Relaxed structures: Ru2Al3

In Ru2Al3, one Ru atom in 10 was replaced by Co, Cu or Ag. All runs used one cell of 25 atoms, in which the atoms and the lattice relaxed.

Ru2Al3 (I4/mmm), relaxed in HSEsol:
{"group": "I4/mmm", "cell": {"a": 3.047, "c": 14.215}, "sites": [["Al", "2a", 0, 0, 0], ["Al", "4e", 0, 0, 0.193], ["Ru", "4e", 0, 0, 0.3943]]}

Co substituting for Ru in Ru2Al3 (I4/mmm), 1 in 10, relaxed in r2SCAN:
{"group": "I4", "cell": {"a": 6.84, "c": 14.309}, "sites": [["Al", "2a", 0, 0, 0.009], ["Al", "2a", 0, 0, 0.2001], ["Al", "2a", 0, 0, 0.3936], ["Al", "8c", 0.0987, 0.2953, 0.8933], ["Al", "8c", 0.0995, 0.2983, 0.6997], ["Al", "8c", 0.0997, 0.3004, 0.5059], ["Co", "2a", 0, 0, 0.8045], ["Ru", "2a", 0, 0, 0.5961], ["Ru", "8c", 0.1004, 0.3002, 0.0948], ["Ru", "8c", 0.1025, 0.3015, 0.3055]]}

Co substituting for Ru in Ru2Al3 (I4/mmm), 1 in 10, relaxed in PBEsol:
{"group": "I4", "cell": {"a": 6.832, "c": 14.284}, "sites": [["Al", "2a", 0, 0, 0.6093], ["Al", "2a", 0, 0, 0.8002], ["Al", "2a", 0, 0, 0.9936], ["Al", "8c", 0.0987, 0.2949, 0.493], ["Al", "8c", 0.0994, 0.2981, 0.2997], ["Al", "8c", 0.0996, 0.3006, 0.106], ["Co", "2a", 0, 0, 0.4044], ["Ru", "2a", 0, 0, 0.1961], ["Ru", "8c", 0.1004, 0.3002, 0.6951], ["Ru", "8c", 0.1019, 0.3014, 0.9053]]}

Co substituting for Ru in Ru2Al3 (I4/mmm), 1 in 10, relaxed in r2SCAN+rVV10:
{"group": "I4", "cell": {"a": 6.827, "c": 14.281}, "sites": [["Al", "2a", 0, 0, 0.6089], ["Al", "2a", 0, 0, 0.8002], ["Al", "2a", 0, 0, 0.9937], ["Al", "8c", 0.0987, 0.2953, 0.4933], ["Al", "8c", 0.0994, 0.2983, 0.2997], ["Al", "8c", 0.0996, 0.3004, 0.1058], ["Co", "2a", 0, 0, 0.4044], ["Ru", "2a", 0, 0, 0.1962], ["Ru", "8c", 0.1003, 0.3002, 0.6949], ["Ru", "8c", 0.1024, 0.3015, 0.9054]]}

Co substituting for Ru in Ru2Al3 (I4/mmm), 1 in 10, relaxed in HSEsol:
{"group": "I4", "cell": {"a": 6.774, "c": 14.244}, "sites": [["Al", "2a", 0, 0, 0.6104], ["Al", "2a", 0, 0, 0.8003], ["Al", "2a", 0, 0, 0.9926], ["Al", "8c", 0.0987, 0.2958, 0.4924], ["Al", "8c", 0.0996, 0.2987, 0.2996], ["Al", "8c", 0.0999, 0.3003, 0.1068], ["Co", "2a", 0, 0, 0.4042], ["Ru", "2a", 0, 0, 0.1962], ["Ru", "8c", 0.1004, 0.3002, 0.6948], ["Ru", "8c", 0.1032, 0.3016, 0.9055]]}

Co substituting for Ru in Ru2Al3 (I4/mmm), 1 in 10, relaxed in HSE06:
{"group": "I4", "cell": {"a": 6.812, "c": 14.317}, "sites": [["Al", "2a", 0, 0, 0.6103], ["Al", "2a", 0, 0, 0.8003], ["Al", "2a", 0, 0, 0.9926], ["Al", "8c", 0.0987, 0.2962, 0.4926], ["Al", "8c", 0.0997, 0.2991, 0.2995], ["Al", "8c", 0.1, 0.3002, 0.1068], ["Co", "2a", 0, 0, 0.4044], ["Ru", "2a", 0, 0, 0.1961], ["Ru", "8c", 0.1004, 0.3002, 0.6946], ["Ru", "8c", 0.1034, 0.3017, 0.9057]]}

Cu substituting for Ru in Ru2Al3 (I4/mmm), 1 in 10, relaxed in r2SCAN:
{"group": "I4", "cell": {"a": 6.859, "c": 14.374}, "sites": [["Al", "2a", 0, 0, 0.6112], ["Al", "2a", 0, 0, 0.8], ["Al", "2a", 0, 0, 0.993], ["Al", "8c", 0.1007, 0.3022, 0.4952], ["Al", "8c", 0.1009, 0.2992, 0.1064], ["Al", "8c", 0.1023, 0.3072, 0.2976], ["Cu", "2a", 0, 0, 0.4011], ["Ru", "2a", 0, 0, 0.198], ["Ru", "8c", 0.1014, 0.3004, 0.6946], ["Ru", "8c", 0.1038, 0.3021, 0.9053]]}

Cu substituting for Ru in Ru2Al3 (I4/mmm), 1 in 10, relaxed in PBEsol:
{"group": "I4", "cell": {"a": 6.853, "c": 14.34}, "sites": [["Al", "2a", 0, 0, 0.6115], ["Al", "2a", 0, 0, 0.8], ["Al", "2a", 0, 0, 0.9929], ["Al", "8c", 0.1007, 0.3014, 0.495], ["Al", "8c", 0.1008, 0.2994, 0.1064], ["Al", "8c", 0.1022, 0.3065, 0.2978], ["Cu", "2a", 0, 0, 0.4007], ["Ru", "2a", 0, 0, 0.1981], ["Ru", "8c", 0.1014, 0.3006, 0.6949], ["Ru", "8c", 0.1033, 0.3021, 0.9051]]}

Cu substituting for Ru in Ru2Al3 (I4/mmm), 1 in 10, relaxed in r2SCAN+rVV10:
{"group": "I4", "cell": {"a": 6.846, "c": 14.345}, "sites": [["Al", "2a", 0, 0, 0.6111], ["Al", "2a", 0, 0, 0.8], ["Al", "2a", 0, 0, 0.9931], ["Al", "8c", 0.1006, 0.3019, 0.4953], ["Al", "8c", 0.1008, 0.2992, 0.1063], ["Al", "8c", 0.1022, 0.307, 0.2977], ["Cu", "2a", 0, 0, 0.401], ["Ru", "2a", 0, 0, 0.1981], ["Ru", "8c", 0.1014, 0.3004, 0.6947], ["Ru", "8c", 0.1037, 0.3021, 0.9052]]}

Cu substituting for Ru in Ru2Al3 (I4/mmm), 1 in 10, relaxed in HSEsol:
{"group": "I4", "cell": {"a": 6.794, "c": 14.331}, "sites": [["Al", "2a", 0, 0, 0.0131], ["Al", "2a", 0, 0, 0.2001], ["Al", "2a", 0, 0, 0.3916], ["Al", "8c", 0.1013, 0.299, 0.5074], ["Al", "8c", 0.1014, 0.3045, 0.8948], ["Al", "8c", 0.1029, 0.3087, 0.6971], ["Cu", "2a", 0, 0, 0.8005], ["Ru", "2a", 0, 0, 0.5977], ["Ru", "8c", 0.1016, 0.3008, 0.0947], ["Ru", "8c", 0.1049, 0.3024, 0.3052]]}

Cu substituting for Ru in Ru2Al3 (I4/mmm), 1 in 10, relaxed in HSE06:
{"group": "I4", "cell": {"a": 6.833, "c": 14.407}, "sites": [["Al", "2a", 0, 0, 0.6131], ["Al", "2a", 0, 0, 0.8001], ["Al", "2a", 0, 0, 0.9916], ["Al", "8c", 0.1014, 0.2989, 0.1074], ["Al", "8c", 0.1015, 0.305, 0.495], ["Al", "8c", 0.1031, 0.3093, 0.297], ["Cu", "2a", 0, 0, 0.4007], ["Ru", "2a", 0, 0, 0.1976], ["Ru", "8c", 0.1016, 0.3008, 0.6945], ["Ru", "8c", 0.1051, 0.3024, 0.9054]]}

Ag substituting for Ru in Ru2Al3 (I4/mmm), 1 in 10, relaxed in r2SCAN:
{"group": "I4", "cell": {"a": 6.891, "c": 14.443}, "sites": [["Ag", "2a", 0, 0, 0.4013], ["Al", "2a", 0, 0, 0.6112], ["Al", "2a", 0, 0, 0.7999], ["Al", "2a", 0, 0, 0.9924], ["Al", "8c", 0.1027, 0.2977, 0.107], ["Al", "8c", 0.1029, 0.3118, 0.4971], ["Al", "8c", 0.1045, 0.3136, 0.2962], ["Ru", "2a", 0, 0, 0.197], ["Ru", "8c", 0.1017, 0.3007, 0.6939], ["Ru", "8c", 0.1058, 0.3016, 0.9052]]}

Ag substituting for Ru in Ru2Al3 (I4/mmm), 1 in 10, relaxed in PBEsol:
{"group": "I4", "cell": {"a": 6.884, "c": 14.406}, "sites": [["Ag", "2a", 0, 0, 0.4012], ["Al", "2a", 0, 0, 0.6113], ["Al", "2a", 0, 0, 0.7999], ["Al", "2a", 0, 0, 0.9923], ["Al", "8c", 0.1026, 0.2978, 0.107], ["Al", "8c", 0.1029, 0.3111, 0.497], ["Al", "8c", 0.1043, 0.3128, 0.2964], ["Ru", "2a", 0, 0, 0.1972], ["Ru", "8c", 0.1017, 0.3008, 0.6942], ["Ru", "8c", 0.1056, 0.3017, 0.905]]}

Ag substituting for Ru in Ru2Al3 (I4/mmm), 1 in 10, relaxed in r2SCAN+rVV10:
{"group": "I4", "cell": {"a": 6.877, "c": 14.413}, "sites": [["Ag", "2a", 0, 0, 0.4013], ["Al", "2a", 0, 0, 0.611], ["Al", "2a", 0, 0, 0.7999], ["Al", "2a", 0, 0, 0.9926], ["Al", "8c", 0.1026, 0.2977, 0.1069], ["Al", "8c", 0.1028, 0.3115, 0.4972], ["Al", "8c", 0.1044, 0.3133, 0.2963], ["Ru", "2a", 0, 0, 0.1972], ["Ru", "8c", 0.1017, 0.3007, 0.694], ["Ru", "8c", 0.1058, 0.3016, 0.9052]]}

Ag substituting for Ru in Ru2Al3 (I4/mmm), 1 in 10, relaxed in HSEsol:
{"group": "I4", "cell": {"a": 6.825, "c": 14.384}, "sites": [["Ag", "2a", 0, 0, 0.4011], ["Al", "2a", 0, 0, 0.613], ["Al", "2a", 0, 0, 0.8001], ["Al", "2a", 0, 0, 0.9912], ["Al", "8c", 0.1029, 0.2977, 0.1079], ["Al", "8c", 0.1036, 0.3131, 0.4965], ["Al", "8c", 0.1049, 0.3142, 0.2959], ["Ru", "2a", 0, 0, 0.1966], ["Ru", "8c", 0.1018, 0.301, 0.6939], ["Ru", "8c", 0.1065, 0.3019, 0.9052]]}

Ag substituting for Ru in Ru2Al3 (I4/mmm), 1 in 10, relaxed in HSE06:
{"group": "I4", "cell": {"a": 6.865, "c": 14.46}, "sites": [["Ag", "2a", 0, 0, 0.4012], ["Al", "2a", 0, 0, 0.6132], ["Al", "2a", 0, 0, 0.8001], ["Al", "2a", 0, 0, 0.9913], ["Al", "8c", 0.103, 0.2977, 0.1079], ["Al", "8c", 0.1037, 0.3136, 0.4967], ["Al", "8c", 0.1051, 0.3148, 0.2958], ["Ru", "2a", 0, 0, 0.1963], ["Ru", "8c", 0.1019, 0.301, 0.6937], ["Ru", "8c", 0.1066, 0.3019, 0.9054]]}
